Relaxed structures: MgNbCo2

Films of MgNbCo2 with (110) faces were cut to different thicknesses. Each has the bulk's composition, and bare surfaces. The in-plane lattice was held at the bulk's, and all atoms relaxed.

MgNbCo2 (Fm-3m), spin-polarized, relaxed in r2SCAN+rVV10:
{"group": "Fm-3m", "cell": {"a": 6.006}, "sites": [["Co", "8c", 0.25, 0.25, 0.25], ["Mg", "4a", 0, 0, 0], ["Nb", "4b", 0, 0, 0.5]]}

The (110) surface of MgNbCo2 (Fm-3m), 4.2 Å film, spin-polarized, relaxed in r2SCAN:
8
Lattice="4.2594 0 0 0 6.0238 0 0 0 15.1112" pbc="T T F"
Mg 2.13 3.012 6.088
Nb 2.13 0 6.736
Co 0 1.379 6.663
Co 0 4.645 6.663
Co 2.13 1.633 8.448
Nb 0 3.012 8.376
Co 2.13 4.391 8.448
Mg 0 0 9.023

The (110) surface of MgNbCo2 (Fm-3m), 4.2 Å film, spin-polarized, relaxed in PBEsol:
8
Lattice="4.2222 0 0 0 5.9711 0 0 0 15.1112" pbc="T T F"
Mg 2.111 2.986 6.044
Co 0 1.344 6.682
Co 0 4.627 6.682
Nb 2.111 0 6.784
Nb 0 2.986 8.327
Co 2.111 1.642 8.43
Co 2.111 4.329 8.43
Mg 0 0 9.068

The (110) surface of MgNbCo2 (Fm-3m), 4.2 Å film, spin-polarized, relaxed in r2SCAN+rVV10:
8
Lattice="4.2471 0 0 0 6.0063 0 0 0 15.1112" pbc="T T F"
Mg 2.124 3.003 6.08
Nb 2.124 0 6.731
Co 0 1.375 6.67
Co 0 4.631 6.67
Co 2.124 1.628 8.441
Nb 0 3.003 8.38
Co 2.124 4.378 8.441
Mg 0 0 9.031

The (110) surface of MgNbCo2 (Fm-3m), 6.3 Å film, spin-polarized, relaxed in r2SCAN:
12
Lattice="4.2594 0 0 0 6.0238 0 0 0 17.2224" pbc="T T F"
Mg 2.13 3.012 6.219
Co 0 1.472 6.559
Co 0 4.552 6.559
Nb 2.13 0 6.656
Mg 0 0 8.611
Co 2.13 1.545 8.611
Nb 0 3.012 8.611
Co 2.13 4.479 8.611
Nb 2.13 0 10.566
Co 0 1.472 10.663
Co 0 4.552 10.663
Mg 2.13 3.012 11.004

The (110) surface of MgNbCo2 (Fm-3m), 6.3 Å film, spin-polarized, relaxed in PBEsol:
12
Lattice="4.2222 0 0 0 5.9711 0 0 0 17.2224" pbc="T T F"
Mg 2.111 2.986 6.115
Nb 2.111 0 6.64
Co 0 1.462 6.681
Co 0 4.509 6.681
Mg 0 0 8.611
Co 2.111 1.542 8.611
Nb 0 2.986 8.611
Co 2.111 4.429 8.611
Co 0 1.462 10.542
Co 0 4.509 10.542
Nb 2.111 0 10.583
Mg 2.111 2.986 11.107

The (110) surface of MgNbCo2 (Fm-3m), 6.3 Å film, spin-polarized, relaxed in r2SCAN+rVV10:
12
Lattice="4.2471 0 0 0 6.0063 0 0 0 17.2224" pbc="T T F"
Mg 2.124 3.003 6.209
Co 0 1.472 6.567
Co 0 4.534 6.567
Nb 2.124 0 6.656
Mg 0 0 8.611
Co 2.124 1.539 8.611
Nb 0 3.003 8.611
Co 2.124 4.467 8.611
Nb 2.124 0 10.567
Co 0 1.472 10.656
Co 0 4.534 10.656
Mg 2.124 3.003 11.013

The (110) surface of MgNbCo2 (Fm-3m), 8.4 Å film, spin-polarized, relaxed in r2SCAN:
16
Lattice="4.2594 0 0 0 6.0238 0 0 0 19.3336" pbc="T T F"
Mg 2.13 3.012 6.225
Nb 2.13 0 6.622
Co 0 1.479 6.562
Co 0 4.544 6.562
Nb 0 3.012 8.546
Co 2.13 1.498 8.558
Co 2.13 4.525 8.558
Mg 0 0 8.672
Mg 2.13 3.012 10.661
Nb 2.13 0 10.788
Co 0 1.514 10.775
Co 0 4.51 10.775
Nb 0 3.012 12.712
Co 2.13 1.532 12.772
Co 2.13 4.491 12.772
Mg 0 0 13.109

The (110) surface of MgNbCo2 (Fm-3m), 8.4 Å film, spin-polarized, relaxed in PBEsol:
16
Lattice="4.2222 0 0 0 5.9711 0 0 0 19.3336" pbc="T T F"
Mg 2.111 2.986 6.122
Nb 2.111 0 6.614
Co 0 1.423 6.701
Co 0 4.548 6.701
Co 2.111 1.496 8.548
Nb 0 2.986 8.514
Co 2.111 4.475 8.548
Mg 0 0 8.729
Mg 2.111 2.986 10.604
Nb 2.111 0 10.82
Co 0 1.489 10.786
Co 0 4.482 10.786
Co 2.111 1.562 12.633
Co 2.111 4.409 12.633
Nb 0 2.986 12.72
Mg 0 0 13.211

The (110) surface of MgNbCo2 (Fm-3m), 8.4 Å film, spin-polarized, relaxed in r2SCAN+rVV10:
16
Lattice="4.2471 0 0 0 6.0063 0 0 0 19.3336" pbc="T T F"
Mg 2.124 3.003 6.216
Nb 2.124 0 6.624
Co 0 1.476 6.572
Co 0 4.531 6.572
Co 2.124 1.496 8.561
Nb 0 3.003 8.551
Co 2.124 4.51 8.561
Mg 0 0 8.675
Mg 2.124 3.003 10.659
Nb 2.124 0 10.783
Co 0 1.507 10.773
Co 0 4.499 10.773
Nb 0 3.003 12.709
Co 2.124 1.528 12.762
Co 2.124 4.479 12.762
Mg 0 0 13.118

The (110) surface of MgNbCo2 (Fm-3m), 10.6 Å film, spin-polarized, relaxed in r2SCAN:
20
Lattice="4.2594 0 0 0 6.0238 0 0 0 21.4449" pbc="T T F"
Mg 2.13 3.012 6.213
Co 0 1.478 6.542
Co 0 4.546 6.542
Nb 2.13 0 6.622
Nb 0 3.012 8.547
Co 2.13 1.511 8.56
Co 2.13 4.512 8.56
Mg 0 0 8.656
Nb 2.13 0 10.722
Co 0 1.541 10.722
Mg 2.13 3.012 10.722
Co 0 4.483 10.722
Mg 0 0 12.789
Co 2.13 1.511 12.885
Nb 0 3.012 12.898
Co 2.13 4.512 12.885
Nb 2.13 0 14.823
Co 0 1.478 14.903
Co 0 4.546 14.903
Mg 2.13 3.012 15.232

The (110) surface of MgNbCo2 (Fm-3m), 10.6 Å film, spin-polarized, relaxed in PBEsol:
20
Lattice="4.2222 0 0 0 5.9711 0 0 0 21.4449" pbc="T T F"
Mg 2.111 2.986 6.121
Nb 2.111 0 6.63
Co 0 1.422 6.699
Co 0 4.549 6.699
Nb 0 2.986 8.523
Co 2.111 1.51 8.592
Co 2.111 4.461 8.592
Mg 0 0 8.709
Nb 2.111 0 10.722
Co 0 1.522 10.722
Mg 2.111 2.986 10.722
Co 0 4.449 10.722
Mg 0 0 12.736
Co 2.111 1.51 12.853
Nb 0 2.986 12.922
Co 2.111 4.461 12.853
Co 0 1.422 14.746
Co 0 4.549 14.746
Nb 2.111 0 14.815
Mg 2.111 2.986 15.324

The (110) surface of MgNbCo2 (Fm-3m), 10.6 Å film, spin-polarized, relaxed in r2SCAN+rVV10:
20
Lattice="4.2471 0 0 0 6.0063 0 0 0 21.4449" pbc="T T F"
Mg 2.124 3.003 6.21
Nb 2.124 0 6.629
Co 0 1.473 6.554
Co 0 4.533 6.554
Co 2.124 1.509 8.567
Nb 0 3.003 8.553
Co 2.124 4.497 8.567
Mg 0 0 8.661
Nb 2.124 0 10.722
Co 0 1.536 10.722
Mg 2.124 3.003 10.722
Co 0 4.47 10.722
Mg 0 0 12.783
Co 2.124 1.509 12.878
Nb 0 3.003 12.892
Co 2.124 4.497 12.878
Nb 2.124 0 14.816
Co 0 1.473 14.891
Co 0 4.533 14.891
Mg 2.124 3.003 15.235
